Relaxed structures: BaZn2Bi2

Films of BaZn2Bi2 with (100) faces were cut to different thicknesses. Each has the bulk's composition, and bare surfaces. Indices refer to the conventional cell of the ordered crystal (I4/mmm). The in-plane lattice was held at the bulk's, and all atoms relaxed.

BaZn2Bi2 (I4/mmm), relaxed in r2SCAN+D3(BJ)-ATM (our DFT code):
{"group": "I4/mmm", "cell": {"a": 5.051, "c": 10.935}, "sites": [["Ba", "2a", 0, 0, 0], ["Bi", "4d", 0, 0.5, 0.25], ["Zn", "4e", 0, 0, 0.3891]]}

BaZn2Bi2 (I4/mmm), relaxed in BLYP (SIESTA):
{"group": "I4/mmm", "cell": {"a": 5.247, "c": 11.497}, "sites": [["Ba", "2a", 0, 0, 0], ["Bi", "4d", 0, 0.5, 0.25], ["Zn", "4e", 0, 0, 0.3914]]}

The (100) surface of BaZn2Bi2 (I4/mmm), 5.0 Å film, relaxed in r2SCAN (our DFT code):
10
Lattice="5.0793 0 0 0 11.0048 0 0 0 15.5054" pbc="T T F"
Bi 0 2.613 6.285
Bi 0 8.392 6.285
Ba 2.54 5.502 6.667
Zn 2.54 1.286 6.755
Zn 2.54 9.718 6.755
Ba 0 0 8.839
Zn 0 4.216 8.751
Zn 0 6.789 8.751
Bi 2.54 2.89 9.22
Bi 2.54 8.115 9.22

The (100) surface of BaZn2Bi2 (I4/mmm), 5.0 Å film, relaxed in PBEsol (our DFT code):
10
Lattice="5.0108 0 0 0 10.9031 0 0 0 15.5054" pbc="T T F"
Bi 0 2.614 6.33
Bi 0 8.289 6.33
Zn 2.505 1.264 6.738
Ba 2.505 5.452 6.705
Zn 2.505 9.64 6.738
Ba 0 0 8.801
Zn 0 4.188 8.767
Zn 0 6.715 8.767
Bi 2.505 2.838 9.175
Bi 2.505 8.065 9.175

The (100) surface of BaZn2Bi2 (I4/mmm), 5.0 Å film, relaxed in BLYP (SIESTA):
10
Lattice="5.2469 0 0 0 11.4971 0 0 0 15.5054" pbc="T T F"
Bi 0 2.821 6.215
Bi 0 8.676 6.215
Zn 2.623 1.329 6.622
Zn 2.623 10.169 6.622
Ba 2.623 5.749 6.833
Ba 0 0 8.673
Zn 0 4.42 8.884
Zn 0 7.077 8.884
Bi 2.623 2.928 9.29
Bi 2.623 8.57 9.29

The (100) surface of BaZn2Bi2 (I4/mmm), 7.5 Å film, relaxed in r2SCAN (our DFT code):
15
Lattice="5.0793 0 0 0 11.0048 0 0 0 18.0109" pbc="T T F"
Bi 0 2.724 6.51
Bi 0 8.281 6.51
Zn 2.54 1.227 6.561
Zn 2.54 9.778 6.561
Ba 2.54 5.502 6.651
Ba 0 0 9.005
Bi 2.54 2.797 9.005
Zn 0 4.267 9.005
Zn 0 6.738 9.005
Bi 2.54 8.208 9.005
Ba 2.54 5.502 11.36
Zn 2.54 1.227 11.45
Bi 0 2.724 11.501
Bi 0 8.281 11.501
Zn 2.54 9.778 11.45

The (100) surface of BaZn2Bi2 (I4/mmm), 7.5 Å film, relaxed in PBEsol (our DFT code):
15
Lattice="5.0108 0 0 0 10.9031 0 0 0 18.0109" pbc="T T F"
Bi 0 2.705 6.544
Bi 0 8.199 6.544
Zn 2.505 1.22 6.571
Zn 2.505 9.683 6.571
Ba 2.505 5.452 6.705
Ba 0 0 9.005
Bi 2.505 2.76 9.005
Zn 0 4.228 9.005
Zn 0 6.675 9.005
Bi 2.505 8.143 9.005
Ba 2.505 5.452 11.306
Zn 2.505 1.22 11.44
Zn 2.505 9.683 11.44
Bi 0 2.705 11.467
Bi 0 8.199 11.467

The (100) surface of BaZn2Bi2 (I4/mmm), 7.5 Å film, relaxed in BLYP (SIESTA):
15
Lattice="5.2469 0 0 0 11.4971 0 0 0 18.0109" pbc="T T F"
Zn 2.623 1.278 6.33
Zn 2.623 10.219 6.33
Bi 0 2.875 6.42
Bi 0 8.622 6.42
Ba 2.623 5.749 6.662
Ba 0 0 9.005
Bi 2.623 2.891 9.005
Zn 0 4.486 9.005
Zn 0 7.011 9.005
Bi 2.623 8.606 9.005
Ba 2.623 5.749 11.348
Bi 0 2.875 11.591
Bi 0 8.622 11.591
Zn 2.623 1.278 11.681
Zn 2.623 10.219 11.681

The (100) surface of BaZn2Bi2 (I4/mmm), 10.0 Å film, relaxed in r2SCAN (our DFT code):
20
Lattice="5.0793 0 0 0 11.0048 0 0 0 20.5163" pbc="T T F"
Bi 0 2.742 6.363
Bi 0 8.263 6.363
Zn 2.54 1.246 6.641
Ba 2.54 5.502 6.604
Zn 2.54 9.759 6.641
Ba 0 0 8.842
Zn 0 4.275 8.774
Zn 0 6.73 8.774
Bi 2.54 2.762 9.166
Bi 2.54 8.243 9.166
Bi 0 2.74 11.351
Bi 0 8.265 11.351
Zn 2.54 1.228 11.743
Ba 2.54 5.502 11.674
Zn 2.54 9.777 11.743
Ba 0 0 13.912
Zn 0 4.257 13.876
Zn 0 6.748 13.876
Bi 2.54 2.761 14.153
Bi 2.54 8.244 14.153

The (100) surface of BaZn2Bi2 (I4/mmm), 10.0 Å film, relaxed in PBEsol (our DFT code):
20
Lattice="5.0108 0 0 0 10.9031 0 0 0 20.5163" pbc="T T F"
Bi 0 2.72 6.411
Bi 0 8.183 6.411
Zn 2.505 1.239 6.671
Ba 2.505 5.452 6.687
Zn 2.505 9.664 6.671
Zn 0 4.233 8.819
Zn 0 6.67 8.819
Ba 0 0 8.884
Bi 2.505 2.735 9.156
Bi 2.505 8.168 9.156
Bi 0 2.717 11.361
Bi 0 8.186 11.361
Ba 2.505 5.452 11.633
Zn 2.505 1.219 11.697
Zn 2.505 9.684 11.697
Ba 0 0 13.829
Zn 0 4.213 13.845
Zn 0 6.69 13.845
Bi 2.505 2.731 14.105
Bi 2.505 8.172 14.105

The (100) surface of BaZn2Bi2 (I4/mmm), 10.0 Å film, relaxed in r2SCAN+D3(BJ)-ATM (our DFT code):
20
Lattice="5.051 0 0 0 10.9347 0 0 0 20.5163" pbc="T T F"
Bi 0 2.725 6.369
Bi 0 8.209 6.369
Ba 2.525 5.467 6.613
Zn 2.525 1.24 6.65
Zn 2.525 9.695 6.65
Zn 0 4.247 8.786
Zn 0 6.688 8.786
Ba 0 0 8.856
Bi 2.525 2.746 9.165
Bi 2.525 8.189 9.165
Bi 0 2.722 11.351
Bi 0 8.213 11.351
Zn 2.525 1.221 11.73
Ba 2.525 5.467 11.66
Zn 2.525 9.714 11.73
Ba 0 0 13.903
Zn 0 4.228 13.866
Zn 0 6.707 13.866
Bi 2.525 2.742 14.148
Bi 2.525 8.193 14.148

The (100) surface of BaZn2Bi2 (I4/mmm), 10.0 Å film, relaxed in BLYP (SIESTA):
20
Lattice="5.2469 0 0 0 11.4971 0 0 0 20.5163" pbc="T T F"
Bi 0 2.91 6.208
Bi 0 8.587 6.208
Zn 2.623 1.291 6.443
Zn 2.623 10.206 6.443
Ba 2.623 5.749 6.568
Ba 0 0 8.722
Zn 0 4.49 8.712
Zn 0 7.007 8.712
Bi 2.623 2.878 9.141
Bi 2.623 8.619 9.141
Bi 0 2.87 11.375
Bi 0 8.627 11.375
Zn 2.623 1.259 11.804
Ba 2.623 5.749 11.794
Zn 2.623 10.238 11.804
Ba 0 0 13.949
Zn 0 4.458 14.074
Zn 0 7.039 14.074
Bi 2.623 2.839 14.309
Bi 2.623 8.658 14.309
